CuMnRh2F12 (P-1)

This crystal was derived from CuFePt2F12 (P-1; itself made from PdPtF6 by substitution) by replacing Pt by Rh, then replacing Fe by Mn.

Method
PBE: plane-wave DFT, gave the structure
PET-OMat-S: machine-learned potential, relaxed for itself

Computing times, on virtual CPUs of a shared Intel Xeon (Granite Rapids) server
Method | k-points | One run
PBE | 7×7×4 | 1.9 min on 8 CPUs
r2SCAN | 7×7×4 | 4.8 min on 4 CPUs
HSEsol | 4×4×2 | 5.3 min on 8 CPUs
PET-OMat-S | n/a | under 1 s on 1 CPU
One run is the wall time to compute the 16-atom cell from scratch, at fixed geometry with those k-points, plus any analysis of its bands, orbitals and charges, which differs between methods.

PBE often misses the gap of magnetic compounds like this one. The formation energy's elemental references include antiferromagnetic fcc Mn. Bulk CuMnRh2F12 was computed with parallel spins. At its relaxed geometry under PBE, one antiparallel start ends about 20 meV per magnetic atom lower, so the moment, gap and stability given are not the ground state's.

Structure
The crystal is triclinic (P-1). Its primitive cell in POSCAR format:
CuMnRh2F12
1.0
5.0642 -0.0165 -0.026
-2.5474 4.7679 -0.0579
-0.0348 -2.5684 8.3861
F Mn Cu Rh
12 1 1 2
Direct
0.1868 0.7627 0.953
0.708 0.7614 0.8155
0.2564 0.2438 0.8851
0.8104 0.2555 0.6977
0.3053 0.2602 0.5695
0.2421 0.7521 0.6343
0.6947 0.7398 0.4305
0.1896 0.7445 0.3023
0.7579 0.2479 0.3657
0.292 0.2386 0.1845
0.8132 0.2373 0.047
0.7436 0.7562 0.1149
0 0 0
0.5 0 0.5
0.2465 0.504 0.7563
0.7535 0.496 0.2437

Properties
Property | Method and value
Formation energy (eV/atom) | PBE gives −1.739
Spin moment per atom (μB) | PBE gives 0.26
Volume per atom (Å³) | PBE gives 12.58, PET-OMat-S gives 12.99
Bulk modulus (GPa) | PET-OMat-S gives 29

It has no band gap in PBE, and the states at the Fermi level are mainly F p, Cu d and Rh d.

Stability
At 0 K, PET-OMat-S finds no imaginary vibration in a supercell of 64 atoms.